Relaxed structures: AlCu

The crystal structure of AlCu was changed from P-1 to C2/m or CsCl type. The composition was held, and the atoms and the lattice relaxed within each structure's symmetry.

AlCu (C2/m), relaxed in PBE (GPAW):
{"group": "C2/m", "cell": {"a": 12.124, "b": 4.107, "c": 6.939, "beta": 124.72}, "sites": [["Al", "2d", 0, 0.5, 0.5], ["Al", "4i", 0.1218, 0.5, 0.2384], ["Al", "4i", 0.1556, 0, 0.8505], ["Cu", "2a", 0, 0, 0], ["Cu", "4i", 0.1089, 0, 0.4461], ["Cu", "4i", 0.2419, 0.5, 0.725]]}
